Computed properties of Hf4Ru8SnGe3 (Pm-3m)

This crystal was modelled from TiRu2Ge (Fm-3m) by replacing 25% of the Ge by Sn in an ordered pattern, then replacing Ti by Hf.

How was it computed?
The geometry is from r2SCAN (VASP, 500 eV cutoff) under symmetry constraints. Single-point runs followed with the hybrid HSE06 (VASP) and MS2 (VASP). Values from the machine-learned potential PET-OMat-S follow a separate relaxation.

Computing times, on virtual CPUs of a shared Intel Xeon server
Method | k-points | One run
r2SCAN (VASP) | 5×5×5 | not given
r2SCAN (GPAW) | 5×5×5 | 11 min on 8 CPUs
MS2 (VASP) | 5×5×5 | not given
r2SCAN-L (VASP) | 5×5×5 | not given
HSE06 (VASP) | 3×3×3 | not given
PET-OMat-S | n/a | under 1 s on 1 CPU
One run is the wall time to compute the 16-atom cell from scratch, at fixed geometry with those k-points, plus any analysis of its bands, orbitals and charges, which differs between methods.

What does the calculation predict?
Property | Method and value
Band gap (eV) | r2SCAN gives 0.00, HSE06 gives 0.51, MS2 gives 0.24
Formation energy (eV/atom) | r2SCAN gives −0.706, PET-OMat-S gives −0.614
Volume per atom (Å³) | r2SCAN gives 15.34, PET-OMat-S gives 15.65
Bulk modulus (GPa) | PET-OMat-S gives 205

It has no band gap in r2SCAN.

What is known of its stability?
At 0 K, PET-OMat-S finds no imaginary vibration at the zone centre.

Where are the atoms?
Cubic, Pm-3m (No. 221), with a = 6.260 Å
Hf 1a (0, 0, 0), 3c (0, 1/2, 1/2)
Sn 1b (1/2, 1/2, 1/2)
Ge 3d (0, 0, 1/2)
Ru 8g (0.247, 0.247, 0.247)